Computed properties of Pt2AgIn (P-6m2)

This crystal was built from Pd2AgIn (P-6m2; itself made from In by substitution) by replacing Pd by Pt.

We optimised the atoms and lattice with plane-wave PBEsol, keeping the symmetry. For comparison we relaxed it with the machine-learned potential PET-OMAD-S.

Computing times, on virtual CPUs of a shared Intel Xeon (Granite Rapids) server
Method | k-points | One run
PBEsol | 14×14×4 | 43 s on 1 CPU
r2SCAN | 14×14×4 | 26 s on 1 CPU
PET-OMAD-S | n/a | under 1 s on 1 CPU
One run is the wall time to compute the 4-atom cell from scratch, at fixed geometry with those k-points, plus any analysis of its bands, orbitals and charges, which differs between methods.

The plasma energy is the unscreened one, from the bands' slopes on the Fermi surface, which was sampled on a fine grid of its own, and not on the k-mesh. It is not the plasmon's energy, which is shifted by transitions between bands. Among metals that have been measured, Drude fits to optical data mostly come within 10% of such values for simple and noble metals. They are up to about 40% lower for transition metals and their compounds, and lower still for strongly correlated ones. The mean over directions is a root mean square. Spin-orbit coupling can matter with Pt: in tests on metals with 5d elements, it lowered the plasma energy by 5% typically and 17% at most. The resistivity is only the part that phonons cause in a perfect, ordered crystal, by the Boltzmann equation with harmonic phonons and no thermal expansion. In tests, half of 39 compounds measured 1.2 to 2 times PBEsol's, in part from their defects. A third measured more, carbides often several times as much, and a few somewhat less. Spin-orbit coupling is left out, and can matter with Pt: in tests with Ta, W, Re, Ir and Pt, leaving it out put the resistivity 4 to 36% low. The mean over directions is the inverse of the mean conductivity, and is near a polycrystal's value.

{"space_group": "P-6m2 (No. 187)", "abc_angstrom": [2.967, 2.967, 8.794], "angles": [90, 90, 120], "sites": [["Pt", "2i", 0.6667, 0.3333, 0.2436], ["Ag", "1d", 0.3333, 0.6667, 0.5], ["In", "1a", 0, 0, 0]]}

At 0 K, PBEsol finds no imaginary vibration in a supercell of 72 atoms.

Property | Method and value
Formation energy (eV/atom) | PBEsol gives −0.074, PET-OMAD-S gives −0.088
Volume per atom (Å³) | PBEsol gives 16.76, PET-OMAD-S gives 16.76
Resistivity from phonons at 300 K (mean over directions), in μΩ cm | PBEsol gives 11.07
Drude plasma energy (mean over directions), in eV | PBEsol gives 6.62

It has no band gap in PBEsol, and the states at the Fermi level are mainly Pt d.